Relaxed structures: TaNb2WSe8

One point defect at a time was put into TaNb2WSe8: Nb vacancy (site 1 of 2); Se-on-Ta antisite; W-on-Ta antisite. The perfect cell has 48 atoms. Its lattice was held, and the atoms relaxed.

TaNb2WSe8 (Pmm2), relaxed in rev-vdW-DF2 (CP2K):
{"group": "Pmm2", "cell": {"a": 3.428, "b": 13.038, "c": 5.946}, "sites": [["Nb", "1a", 0, 0, 0.3265], ["Nb", "1b", 0, 0.5, 0.6754], ["Se", "2g", 0, 0.1279, 0.6672], ["Se", "2g", 0, 0.3744, 0.3283], ["Se", "2h", 0.5, 0.1321, 0.1672], ["Se", "2h", 0.5, 0.3692, 0.8366], ["Ta", "1c", 0.5, 0, 0.8427], ["W", "1d", 0.5, 0.5, 0.1568]]}

A neutral Nb vacancy (site 1 of 2) in TaNb2WSe8 (Pmm2), 48-atom cell, relaxed in r2SCAN+D3(BJ) (our DFT code):
{"group": "Amm2", "cell": {"a": 12.94, "b": 13.664, "c": 11.864}, "sites": [["Nb", "2a", 0, 0, 0.3301], ["Nb", "2b", 0.5, 0, 0.161], ["Nb", "2b", 0.5, 0, 0.6611], ["Nb", "4d", 0, 0.2439, 0.8434], ["Nb", "4e", 0.5, 0.2492, 0.1608], ["Se", "4c", 0.0927, 0, 0.6832], ["Se", "4c", 0.1254, 0, 0.161], ["Se", "4c", 0.3753, 0, 0.3344], ["Se", "4c", 0.3758, 0, 0.8346], ["Se", "8f", 0.1291, 0.2478, 0.67], ["Se", "8f", 0.1307, 0.124, 0.4126], ["Se", "8f", 0.1378, 0.1294, 0.9233], ["Se", "8f", 0.3698, 0.1247, 0.0805], ["Se", "8f", 0.3705, 0.1251, 0.5802], ["Se", "8f", 0.3757, 0.2498, 0.8348], ["Ta", "4d", 0, 0.1309, 0.0713], ["Ta", "4d", 0, 0.1379, 0.5722], ["W", "4e", 0.5, 0.1249, 0.4194], ["W", "4e", 0.5, 0.1251, 0.9215]]}

A neutral Nb vacancy (site 1 of 2) in TaNb2WSe8 (Pmm2), 48-atom cell, relaxed in rVV10 (our DFT code) (doubtful: this method may have relaxed the cell to another structure than the given one):
{"group": "Amm2", "cell": {"a": 13.059, "b": 13.857, "c": 12.021}, "sites": [["Nb", "2a", 0, 0, 0.3334], ["Nb", "2b", 0.5, 0, 0.16], ["Nb", "2b", 0.5, 0, 0.6611], ["Nb", "4d", 0, 0.2462, 0.844], ["Nb", "4e", 0.5, 0.2498, 0.1603], ["Se", "4c", 0.1172, 0, 0.6729], ["Se", "4c", 0.1261, 0, 0.1628], ["Se", "4c", 0.3741, 0, 0.3337], ["Se", "4c", 0.3741, 0, 0.8339], ["Se", "8f", 0.1289, 0.2485, 0.6711], ["Se", "8f", 0.1318, 0.1236, 0.4161], ["Se", "8f", 0.1371, 0.1271, 0.9204], ["Se", "8f", 0.3684, 0.125, 0.08], ["Se", "8f", 0.3687, 0.1247, 0.5803], ["Se", "8f", 0.3743, 0.2499, 0.8341], ["Ta", "4d", 0, 0.1294, 0.0711], ["Ta", "4d", 0, 0.1305, 0.5803], ["W", "4e", 0.5, 0.1248, 0.9205], ["W", "4e", 0.5, 0.125, 0.4198]]}

A neutral Nb vacancy (site 1 of 2) in TaNb2WSe8 (Pmm2), 48-atom cell, relaxed in rev-vdW-DF2 (CP2K):
{"group": "Amm2", "cell": {"a": 13.038, "b": 13.712, "c": 11.893}, "sites": [["Nb", "2a", 0, 0, 0.331], ["Nb", "2b", 0.5, 0, 0.1615], ["Nb", "2b", 0.5, 0, 0.6618], ["Nb", "4d", 0, 0.244, 0.8427], ["Nb", "4e", 0.5, 0.2496, 0.1615], ["Se", "4c", 0.0949, 0, 0.6831], ["Se", "4c", 0.1264, 0, 0.1618], ["Se", "4c", 0.3741, 0, 0.3344], ["Se", "4c", 0.3745, 0, 0.8345], ["Se", "8f", 0.1299, 0.248, 0.6695], ["Se", "8f", 0.1318, 0.1243, 0.413], ["Se", "8f", 0.1381, 0.1283, 0.9228], ["Se", "8f", 0.3693, 0.1248, 0.0804], ["Se", "8f", 0.3695, 0.125, 0.5804], ["Se", "8f", 0.3745, 0.2499, 0.8348], ["Ta", "4d", 0, 0.1303, 0.0722], ["Ta", "4d", 0, 0.1375, 0.5722], ["W", "4e", 0.5, 0.1249, 0.4193], ["W", "4e", 0.5, 0.125, 0.9203]]}

A neutral Se-on-Ta antisite in TaNb2WSe8 (Pmm2), 48-atom cell, relaxed in r2SCAN+D3(BJ) (our DFT code):
48
Lattice="6.8321 0 5.9318 -6.8321 0 5.9318 0 -12.9403 0" pbc="T T T"
Nb -0.01 -6.468 1.922
Se -0.052 -11.288 1.971
Se -0.052 -1.648 1.971
Nb 3.317 -12.938 3.841
Nb -3.466 -12.938 3.901
Nb 0.06 -12.938 3.98
Se -3.427 -8.075 3.984
Se -0.01 -8.078 3.983
Se 3.406 -8.078 3.985
Se -3.427 -4.86 3.984
Se -0.01 -4.857 3.983
Se 3.406 -4.857 3.985
Se -1.765 -11.22 4.82
Se -1.765 -1.715 4.82
Se 5.116 -11.314 4.916
Se 5.116 -1.622 4.916
Se -5.091 -11.29 5.032
Se 1.688 -11.259 5.021
W -5.137 -6.468 5.006
W -1.715 -6.468 5.004
W 1.697 -6.468 4.997
W 5.11 -6.468 5.004
Se 1.688 -1.676 5.021
Se -5.091 -1.645 5.032
Se -1.108 -12.938 6.526
Ta 5.071 -12.938 6.925
Se -5.137 -8.148 6.898
Se -1.724 -8.148 6.899
Se 1.697 -8.143 6.897
Se 5.114 -8.148 6.896
Se -5.137 -4.787 6.898
Se -1.724 -4.787 6.899
Se 1.697 -4.792 6.897
Se 5.114 -4.787 6.896
Ta 1.649 -12.938 7.004
Ta -5.088 -12.938 7.087
Se 3.402 -11.252 7.875
Nb -3.431 -6.468 7.856
Nb -0.018 -6.468 7.85
Nb 3.409 -6.468 7.85
Se 3.402 -1.684 7.875
Se 0.062 -11.162 8.033
Se -3.582 -11.142 8.021
Se -3.582 -1.793 8.021
Se 0.062 -1.774 8.033
Nb 0.084 -12.938 9.858
Se -0.012 -8.076 9.916
Se -0.012 -4.859 9.916

A neutral Se-on-Ta antisite in TaNb2WSe8 (Pmm2), 48-atom cell, relaxed in rVV10 (our DFT code):
48
Lattice="6.9285 0 6.0107 -6.9285 0 6.0107 0 -13.0592 0" pbc="T T T"
Se -0.06 -11.37 1.998
Nb -0.007 -6.527 1.953
Se -0.06 -1.684 1.998
Nb 3.36 -13.057 3.899
Nb -3.512 -13.057 3.95
Nb 0.05 -13.057 4.031
Se -3.471 -8.172 4.035
Se -0.006 -8.174 4.034
Se 3.457 -8.173 4.034
Se -3.471 -4.882 4.035
Se -0.006 -4.88 4.034
Se 3.457 -4.881 4.034
Se -1.801 -11.297 4.875
Se -1.801 -1.758 4.875
Se 5.18 -11.397 4.979
Se 5.18 -1.658 4.979
Se -5.163 -11.376 5.1
Se 1.699 -11.341 5.081
W -5.204 -6.527 5.065
W -1.736 -6.527 5.066
W 1.724 -6.527 5.059
W 5.188 -6.527 5.064
Se -5.163 -1.679 5.1
Se 1.699 -1.714 5.081
Se -1.123 -13.057 6.624
Ta 5.136 -13.057 7.01
Se -5.205 -8.239 6.992
Se -1.743 -8.242 6.993
Se 1.725 -8.234 6.99
Se 5.19 -8.24 6.989
Se -5.205 -4.816 6.992
Se -1.743 -4.813 6.993
Se 1.725 -4.82 6.99
Se 5.19 -4.815 6.989
Ta 1.671 -13.057 7.084
Ta -5.17 -13.057 7.182
Se 3.446 -11.336 7.977
Nb -3.473 -6.527 7.963
Nb -0.014 -6.527 7.96
Nb 3.46 -6.527 7.96
Se 3.446 -1.719 7.977
Se -3.636 -11.228 8.129
Se -3.636 -1.826 8.129
Se 0.071 -11.244 8.156
Se 0.071 -1.811 8.156
Nb 0.08 -13.057 10.011
Se -0.007 -8.172 10.046
Se -0.007 -4.882 10.046

A neutral Se-on-Ta antisite in TaNb2WSe8 (Pmm2), 48-atom cell, relaxed in rev-vdW-DF2 (CP2K):
48
Lattice="6.856 0 5.9463 -6.856 0 5.9463 0 -13.0382 0" pbc="T T T"
Nb -0.007 -6.517 1.936
Se -0.059 -11.358 1.976
Se -0.059 -1.675 1.976
Nb -3.472 -13.036 3.911
Nb 3.331 -13.036 3.863
Nb 0.047 -13.036 3.987
Se -3.435 -8.155 3.994
Se -0.005 -8.157 3.993
Se 3.422 -8.156 3.994
Se -3.435 -4.879 3.994
Se -0.005 -4.877 3.993
Se 3.422 -4.877 3.994
Se -1.78 -11.282 4.822
Se -1.78 -1.751 4.822
Se 5.124 -11.378 4.93
Se 5.124 -1.655 4.93
Se -5.111 -11.36 5.042
Se 1.682 -11.326 5.021
W -5.148 -6.517 5.009
W -1.718 -6.517 5.008
W 1.707 -6.517 5.002
W 5.134 -6.517 5.008
Se -5.111 -1.674 5.042
Se 1.682 -1.707 5.021
Se -1.115 -13.036 6.567
Ta 5.083 -13.036 6.932
Se -5.151 -8.219 6.917
Se -1.725 -8.22 6.917
Se 1.707 -8.215 6.915
Se 5.135 -8.22 6.914
Se -5.151 -4.814 6.917
Se -1.725 -4.813 6.917
Se 1.707 -4.819 6.915
Se 5.135 -4.813 6.914
Ta 1.657 -13.036 6.992
Ta -5.119 -13.036 7.095
Se 3.409 -11.327 7.89
Nb -3.438 -6.517 7.882
Nb -0.013 -6.517 7.879
Nb 3.424 -6.517 7.879
Se 3.409 -1.707 7.89
Se -3.599 -11.219 8.036
Se -3.599 -1.814 8.036
Se 0.075 -11.24 8.065
Se 0.075 -1.794 8.065
Nb 0.07 -13.036 9.921
Se -0.007 -8.154 9.941
Se -0.007 -4.879 9.941

A neutral W-on-Ta antisite in TaNb2WSe8 (Pmm2), 48-atom cell, relaxed in r2SCAN+D3(BJ) (our DFT code):
{"group": "Amm2", "cell": {"a": 12.94, "b": 13.664, "c": 11.864}, "sites": [["Nb", "4d", 0, 0.121, 0.9532], ["Nb", "4d", 0, 0.1215, 0.4682], ["Nb", "4e", 0.5, 0.1246, 0.2863], ["Nb", "4e", 0.5, 0.1255, 0.7862], ["Se", "4c", 0.1291, 0, 0.0447], ["Se", "4c", 0.1327, 0, 0.5454], ["Se", "4c", 0.3696, 0, 0.2064], ["Se", "4c", 0.3707, 0, 0.7056], ["Se", "8f", 0.1253, 0.1281, 0.2934], ["Se", "8f", 0.1285, 0.2467, 0.0401], ["Se", "8f", 0.1306, 0.1212, 0.7889], ["Se", "8f", 0.37, 0.2497, 0.2059], ["Se", "8f", 0.3755, 0.1252, 0.4602], ["Se", "8f", 0.3758, 0.1248, 0.9602], ["Ta", "2a", 0, 0, 0.2119], ["Ta", "4d", 0, 0.2407, 0.7054], ["W", "2a", 0, 0, 0.705], ["W", "2b", 0.5, 0, 0.0476], ["W", "2b", 0.5, 0, 0.5451], ["W", "4e", 0.5, 0.2499, 0.5464]]}

A neutral W-on-Ta antisite in TaNb2WSe8 (Pmm2), 48-atom cell, relaxed in rVV10 (our DFT code):
{"group": "Amm2", "cell": {"a": 13.059, "b": 13.857, "c": 12.021}, "sites": [["Nb", "4d", 0, 0.1212, 0.9539], ["Nb", "4d", 0, 0.1227, 0.4685], ["Nb", "4e", 0.5, 0.1247, 0.2865], ["Nb", "4e", 0.5, 0.1254, 0.7867], ["Se", "4c", 0.1312, 0, 0.0434], ["Se", "4c", 0.1336, 0, 0.5448], ["Se", "4c", 0.3683, 0, 0.2066], ["Se", "4c", 0.3693, 0, 0.706], ["Se", "8f", 0.1264, 0.1274, 0.2934], ["Se", "8f", 0.1304, 0.2468, 0.0403], ["Se", "8f", 0.1318, 0.1215, 0.7891], ["Se", "8f", 0.3687, 0.2498, 0.2063], ["Se", "8f", 0.374, 0.1252, 0.4601], ["Se", "8f", 0.3742, 0.1248, 0.9602], ["Ta", "2a", 0, 0, 0.2093], ["Ta", "4d", 0, 0.2411, 0.7055], ["W", "2a", 0, 0, 0.7045], ["W", "2b", 0.5, 0, 0.0473], ["W", "2b", 0.5, 0, 0.5451], ["W", "4e", 0.5, 0.25, 0.5463]]}

A neutral W-on-Ta antisite in TaNb2WSe8 (Pmm2), 48-atom cell, relaxed in rev-vdW-DF2 (CP2K):
{"group": "Amm2", "cell": {"a": 13.038, "b": 13.712, "c": 11.893}, "sites": [["Nb", "4d", 0, 0.1216, 0.9539], ["Nb", "4d", 0, 0.1227, 0.4677], ["Nb", "4e", 0.5, 0.1247, 0.2869], ["Nb", "4e", 0.5, 0.1254, 0.7871], ["Se", "4c", 0.1305, 0, 0.0435], ["Se", "4c", 0.133, 0, 0.5449], ["Se", "4c", 0.3689, 0, 0.2064], ["Se", "4c", 0.3699, 0, 0.7059], ["Se", "8f", 0.1261, 0.1273, 0.2931], ["Se", "8f", 0.1299, 0.2471, 0.0406], ["Se", "8f", 0.1312, 0.1216, 0.7889], ["Se", "8f", 0.3693, 0.2498, 0.2061], ["Se", "8f", 0.3743, 0.1252, 0.4603], ["Se", "8f", 0.3744, 0.1248, 0.9604], ["Ta", "2a", 0, 0, 0.2096], ["Ta", "4d", 0, 0.2419, 0.7056], ["W", "2a", 0, 0, 0.7049], ["W", "2b", 0.5, 0, 0.0467], ["W", "2b", 0.5, 0, 0.5449], ["W", "4e", 0.5, 0.25, 0.5459]]}
